Monoclinic K4SiCN4 from first principles

This crystal was built from K2CN2 (C2/m) by replacing 50% of the C by Si in an ordered pattern.

Method
Structure relaxed by r2SCAN in our DFT code. Relaxed separately: the hybrid HSE06 (our DFT code), PBEsol (our DFT code) and the machine-learned potential PET-OMat-S.

Computing times, on virtual CPUs of a shared Intel Xeon server
Method | k-points | One run
r2SCAN (our DFT code) | 5×5×5 | 5.5 min on 1 CPU
PBEsol (our DFT code) | 5×5×5 | 1.8 min on 1 CPU
r2SCAN+D4 (our DFT code) | 5×5×5 | 2.9 min on 1 CPU
rMS-RPBEl (VASP) | 5×5×5 | not given
DD-RSH-CAM (VASP) | 3×3×3 | not given
HSE06 (our DFT code) | 3×3×3 | 2.1 min on 1 CPU
PET-OMat-S | n/a | 1.2 s on 1 CPU
One run is the wall time to compute the 10-atom cell from scratch, at fixed geometry with those k-points, plus any analysis of its bands, orbitals and charges, which differs between methods. One run of DD-RSH-CAM (VASP) leaves out the run for its permittivity. Semilocal runs correct the energies, forces and stresses of HSE06 (our DFT code) for a coarse k-mesh, and a single run's time leaves them out.

The formation energy's elemental references include diamond-cubic C. The HSE06 k-mesh is coarse, which can put its gap about 0.05 eV off.

Structure
The crystal is monoclinic, C2/m (No. 12), with a = 12.120 Å, b = 5.774 Å, c = 5.752 Å, β = 96.5°. Its sites are Si 2a (0, 0, 0); C 2d (0, 1/2, 1/2); N 4i (0.8701, 0, 0.026), 4i (0.4029, 0, 0.549); K 4i (0.3545, 0, 0.034), 4i (0.1641, 0, 0.500).

Stability
At 0 K, r2SCAN finds no imaginary vibration at the zone centre.

Properties
Band gap (eV): r2SCAN gives 1.59, HSE06 gives 2.22, PBEsol gives 1.26
Formation energy (eV/atom): r2SCAN gives −0.399, HSE06 gives −0.241, PBEsol gives −0.304, PET-OMat-S gives −0.352
Volume per atom (Å³): r2SCAN gives 19.99, HSE06 gives 20.44, PBEsol gives 19.59, PET-OMat-S gives 20.97
Mean static permittivity: r2SCAN gives 7.3
Bulk modulus (GPa): HSE06 gives 27, PBEsol gives 29, PET-OMat-S gives 26
Harmonic-mean electron mass (m_e): r2SCAN gives 0.672, HSE06 gives 0.619, PBEsol gives 0.670

In r2SCAN the gap is direct in this ordered cell; the valence edge is mainly N p. The hybrid DD-RSH-CAM in the program VASP disagrees on the band gap, giving 4.10 eV. Local-orbital PBEsol+D3(BJ) in the program SIESTA disagrees on the formation energy, giving −0.540 eV/atom.